Cubic Zr2CuSe4 from first principles

The starting structure is that of Zr2CuS4 (Fd-3m), with S replaced by Se.

We optimised the atoms and lattice with plane-wave PBEsol in VASP, keeping the symmetry. For comparison we relaxed it with the machine-learned potential PET-OMAD-S.

Computing times, on virtual CPUs of a shared server
Method | k-points | One run
PBEsol (VASP) | 5×5×5 | 2.9 min on 4 CPUs
PET-OMAD-S | n/a | under 1 s on 1 CPU
One run is the wall time to compute the 14-atom cell from scratch, at fixed geometry with those k-points, plus any analysis of its bands, orbitals and charges, which differs between methods.

The density of states is a broadened average over interpolated bands, and can be 20% or more from the value at the Fermi level itself. The k-mesh alone can make changes of about 3% in the density of states, so its trend here is hardly resolved.

Cubic, Fd-3m (No. 227, origin choice 1), with a = 10.790 Å
Cu 8a (0, 0, 0)
Se 32e (0.1243, 0.1243, 0.3757)
Zr 16d (0.1250, 0.1250, 0.6250)

Property | Method and value
Formation energy (eV/atom) | PBEsol gives −1.118, PET-OMAD-S gives −1.115
Volume per atom (Å³) | PBEsol gives 22.43, PET-OMAD-S gives 22.39
Bulk modulus (GPa) | PET-OMAD-S gives 82
Density of states within 0.4 eV of E_F (states/eV per atom) | PBEsol gives 0.38

It has no band gap in PBEsol, and the states at the Fermi level are mainly Zr d. The tight-binding model GFN1-xTB disagrees on the density of states within 0.4 eV of E_F, giving 0.86 states/eV per atom.

At 0 K, PET-OMAD-S finds no imaginary vibration at the zone centre.